Relaxed structures: C5N4

Shear strain was applied to C5N4 between [1-100] and [11-20]. The strain is the decrease of the right angle between them, in hundredths of a radian. Only the atoms relaxed in the strained cells.

C5N4 (R3c), +2.25% shear strain between [1-100] and [11-20], relaxed in HSE06+D3 (VASP):
18
Lattice="2.5411 -4.4596 3.8622 2.6421 4.5179 3.8622 -5.1831 -0.0583 3.8622" pbc="T T T"
C -0.002 -0.003 1.471
C -1.134 0.824 1.939
C -0.163 -1.388 1.965
C 1.268 0.565 1.97
N -0.019 0.022 4.64
C -0.011 0.009 5.787
N 0.528 -2.985 6.153
N -2.924 0.948 6.207
N 2.339 2.053 6.201
C 0.003 -0.004 7.266
C 1.286 -0.567 7.738
C -2.528 4.452 7.717
C -1.119 -0.831 7.76
C -0.138 1.381 7.764
N -1.99 -1.481 8.131
N 2.292 -0.989 8.095
N -0.251 2.46 8.137
N 0.022 -0.007 10.432

C5N4 (R3c), +2.25% shear strain between [1-100] and [11-20], relaxed in rev-vdW-DF2 (VASP):
18
Lattice="2.4778 -4.3485 3.8003 2.5762 4.4053 3.8003 -5.054 -0.0569 3.8003" pbc="T T T"
C 0 -0.004 1.448
C -0.13 -1.4 1.942
C 1.265 0.595 1.949
N -0.018 0.014 4.505
C 1.323 -3.548 5.725
C -0.012 0.002 5.663
N 0.428 -2.905 6.085
N -2.795 1 6.127
N 2.32 1.915 6.116
C 0 -0.005 7.148
C -1.146 -0.81 7.649
C 1.278 -0.595 7.626
C -0.112 1.393 7.642
N -2.035 -1.452 8.025
N 2.288 -1.033 7.989
N -0.206 2.486 8.014
N 0.018 0.002 10.205
C 0.013 -0.004 11.364

C5N4 (R3c), +2.25% shear strain between [1-100] and [11-20], relaxed in r2SCAN+D3(BJ) (VASP):
18
Lattice="2.4653 -4.3266 3.7834 2.5633 4.3831 3.7834 -5.0285 -0.0566 3.7834" pbc="T T T"
C 0 -0.004 1.442
C -0.131 -1.396 1.932
C 1.261 0.592 1.941
N -0.018 0.011 4.485
C -0.012 0.001 5.638
C 1.316 -3.529 5.701
N 0.423 -2.893 6.061
N -2.78 0.999 6.098
N 2.31 1.902 6.086
C 0 -0.004 7.117
C -1.141 -0.807 7.615
C 1.273 -0.591 7.594
C -0.112 1.388 7.607
N -2.027 -1.443 7.99
N 2.276 -1.031 7.955
N -0.202 2.477 7.976
N 0.017 0.004 10.16
C 0.012 -0.002 11.313

C5N4 (R3c), +4.5% shear strain between [1-100] and [11-20], relaxed in HSE06+D3 (VASP):
18
Lattice="2.4906 -4.4304 3.8622 2.6926 4.547 3.8622 -5.1831 -0.1166 3.8622" pbc="T T T"
C -0.003 -0.008 1.471
C -0.174 -1.393 1.961
C 1.259 0.563 1.988
C -5.154 -0.121 3.855
N -0.051 0.027 4.64
C 1.35 -3.613 5.79
C -0.03 0.007 5.787
N 0.468 -2.963 6.134
N -2.942 0.897 6.237
N 2.365 2.078 6.195
C 0.004 -0.007 7.264
C 1.295 -0.565 7.719
C -1.11 -0.834 7.777
C -0.127 1.378 7.762
N 2.31 -0.977 8.064
N -0.225 2.459 8.136
N -1.976 -1.482 8.162
N 0.05 0.007 10.433

C5N4 (R3c), +4.5% shear strain between [1-100] and [11-20], relaxed in rev-vdW-DF2 (VASP):
18
Lattice="2.4285 -4.32 3.8003 2.6255 4.4338 3.8003 -5.054 -0.1137 3.8003" pbc="T T T"
C 0 -0.008 1.448
C -0.139 -1.403 1.942
C 1.257 0.597 1.963
N -0.043 0.023 4.505
C 1.267 -3.525 5.711
C -0.028 0.003 5.663
N 0.367 -2.884 6.061
N -2.812 0.957 6.148
N 2.346 1.942 6.117
C 0 -0.009 7.148
C 1.285 -0.596 7.61
C -0.099 1.389 7.644
C -1.141 -0.813 7.663
N -2.027 -1.454 8.047
N 2.303 -1.023 7.963
N -0.175 2.483 8.017
N 0.042 0.007 10.206
C 0.027 -0.005 11.364

C5N4 (R3c), +4.5% shear strain between [1-100] and [11-20], relaxed in r2SCAN+D3(BJ) (VASP):
18
Lattice="2.4163 -4.2983 3.7834 2.6123 4.4114 3.7834 -5.0285 -0.1131 3.7834" pbc="T T T"
C 0 -0.008 1.442
C -0.138 -1.399 1.934
C 1.253 0.594 1.951
N -0.037 0.021 4.486
C -0.025 0.002 5.638
C 1.26 -3.507 5.689
N 0.363 -2.872 6.039
N -2.796 0.957 6.115
N 2.339 1.929 6.089
C 0 -0.009 7.117
C -1.138 -0.809 7.627
C 1.279 -0.593 7.58
C -0.099 1.384 7.609
N 2.29 -1.021 7.933
N -2.023 -1.444 8.008
N -0.17 2.474 7.979
N 0.035 0.009 10.161
C 0.023 -0.004 11.313

C5N4 (R3c), +6.75% shear strain between [1-100] and [11-20], relaxed in HSE06+D3 (VASP):
18
Lattice="2.4401 -4.4012 3.8622 2.7431 4.5762 3.8622 -5.1831 -0.1749 3.8622" pbc="T T T"
C -0.006 -0.013 1.471
C -0.176 -1.399 1.959
C 1.253 0.565 1.989
C -5.156 -0.176 3.856
N -0.054 0.02 4.64
C 1.293 -3.595 5.791
C -0.032 -0.001 5.787
N 0.409 -2.949 6.137
N -2.953 0.853 6.236
N 2.409 2.102 6.193
C 0.005 -0.011 7.265
C 1.298 -0.566 7.717
C -1.11 -0.83 7.788
C -0.114 1.378 7.753
N 2.316 -0.971 8.062
N -0.196 2.464 8.117
N -1.978 -1.471 8.181
N 0.047 0.025 10.433

C5N4 (R3c), +6.75% shear strain between [1-100] and [11-20], relaxed in rev-vdW-DF2 (VASP):
18
Lattice="2.3793 -4.2916 3.8003 2.6747 4.4622 3.8003 -5.054 -0.1706 3.8003" pbc="T T T"
C -0.002 -0.013 1.448
C -0.145 -1.407 1.944
C 1.249 0.598 1.969
N -0.059 0.032 4.506
C 1.211 -3.504 5.701
C -0.039 0.003 5.664
N 0.307 -2.865 6.044
N 2.38 1.969 6.122
N -2.827 0.913 6.159
C 0.001 -0.013 7.149
C 1.29 -0.598 7.6
C -0.086 1.385 7.644
C -2.345 4.284 7.563
C -1.137 -0.814 7.674
N 2.316 -1.014 7.946
N -0.142 2.481 8.018
N -2.024 -1.451 8.066
N 0.053 0.013 10.205

C5N4 (R3c), +6.75% shear strain between [1-100] and [11-20], relaxed in r2SCAN+D3(BJ) (VASP):
18
Lattice="2.3673 -4.27 3.7834 2.6612 4.4397 3.7834 -5.0285 -0.1697 3.7834" pbc="T T T"
C -0.001 -0.012 1.442
C -0.144 -1.402 1.936
C 1.245 0.598 1.961
N -0.057 0.03 4.487
C -0.038 0.003 5.639
C 1.204 -3.486 5.677
N 0.301 -2.855 6.018
N -2.814 0.919 6.13
N 2.371 1.956 6.093
C 0 -0.013 7.118
C -2.333 4.263 7.53
C -1.135 -0.811 7.639
C 1.284 -0.596 7.567
C -0.085 1.38 7.611
N 2.304 -1.014 7.91
N -2.02 -1.442 8.026
N -0.135 2.47 7.981
N 0.054 0.012 10.161
